Relaxed structures: CaSnO3

In CaSnO3, every Ca atom was replaced by Mg, Sr or Ba. Each began in the structure of CaSnO3, and the atoms and the lattice relaxed within its symmetry.

CaSnO3 (C2/m), relaxed in r2SCAN:
{"group": "C2/m", "cell": {"a": 12.855, "b": 3.272, "c": 6.947, "beta": 109.76}, "sites": [["Ca", "4i", 0.137, 0, 0.3132], ["O", "4i", 0.054, 0, 0.8165], ["O", "4i", 0.1564, 0.5, 0.5385], ["O", "4i", 0.2175, 0.5, 0.1297], ["Sn", "4i", 0.1495, 0.5, 0.8158]]}

CaSnO3 (C2/m), relaxed in PBEsol:
{"group": "C2/m", "cell": {"a": 12.824, "b": 3.272, "c": 6.941, "beta": 109.68}, "sites": [["Ca", "4i", 0.1377, 0, 0.3149], ["O", "4i", 0.0527, 0, 0.8153], ["O", "4i", 0.1573, 0.5, 0.5377], ["O", "4i", 0.217, 0.5, 0.1307], ["Sn", "4i", 0.1493, 0.5, 0.8156]]}

SrSnO3 (C2/m), relaxed in r2SCAN:
{"group": "C2/m", "cell": {"a": 13.57, "b": 3.332, "c": 7.075, "beta": 109.49}, "sites": [["O", "4i", 0.0658, 0, 0.834], ["O", "4i", 0.1554, 0.5, 0.5471], ["O", "4i", 0.2219, 0.5, 0.1285], ["Sn", "4i", 0.1552, 0.5, 0.8222], ["Sr", "4i", 0.1285, 0, 0.2992]]}

SrSnO3 (C2/m), relaxed in PBEsol:
{"group": "C2/m", "cell": {"a": 13.518, "b": 3.336, "c": 7.054, "beta": 109.52}, "sites": [["O", "4i", 0.0644, 0, 0.8325], ["O", "4i", 0.1564, 0.5, 0.5453], ["O", "4i", 0.2213, 0.5, 0.1297], ["Sn", "4i", 0.1547, 0.5, 0.8214], ["Sr", "4i", 0.1294, 0, 0.3001]]}

BaSnO3 (C2/m), relaxed in r2SCAN:
{"group": "C2/m", "cell": {"a": 14.213, "b": 3.372, "c": 7.313, "beta": 107.94}, "sites": [["Ba", "4i", 0.1202, 0, 0.2998], ["O", "4i", 0.0762, 0, 0.8435], ["O", "4i", 0.1577, 0.5, 0.5628], ["O", "4i", 0.2243, 0.5, 0.1257], ["Sn", "4i", 0.1623, 0.5, 0.8323]]}

BaSnO3 (C2/m), relaxed in PBEsol:
{"group": "C2/m", "cell": {"a": 14.145, "b": 3.371, "c": 7.276, "beta": 108.15}, "sites": [["Ba", "4i", 0.1213, 0, 0.2991], ["O", "4i", 0.0745, 0, 0.841], ["O", "4i", 0.1587, 0.5, 0.5596], ["O", "4i", 0.2237, 0.5, 0.1269], ["Sn", "4i", 0.1615, 0.5, 0.8305]]}

SrSnO3 (C2/m), held on the lattice of CaSnO3, relaxed in r2SCAN:
{"group": "C2/m", "cell": {"a": 12.854, "b": 3.272, "c": 6.948, "beta": 109.75}, "sites": [["O", "4i", 0.0627, 0, 0.8523], ["O", "4i", 0.1452, 0.5, 0.5414], ["O", "4i", 0.2251, 0.5, 0.1342], ["Sn", "4i", 0.1508, 0.5, 0.8225], ["Sr", "4i", 0.1305, 0, 0.2966]]}

SrSnO3 (C2/m), held on the lattice of CaSnO3, relaxed in PBEsol:
{"group": "C2/m", "cell": {"a": 12.824, "b": 3.272, "c": 6.941, "beta": 109.67}, "sites": [["O", "4i", 0.0617, 0, 0.8523], ["O", "4i", 0.146, 0.5, 0.54], ["O", "4i", 0.2244, 0.5, 0.1352], ["Sn", "4i", 0.1506, 0.5, 0.8219], ["Sr", "4i", 0.131, 0, 0.2974]]}
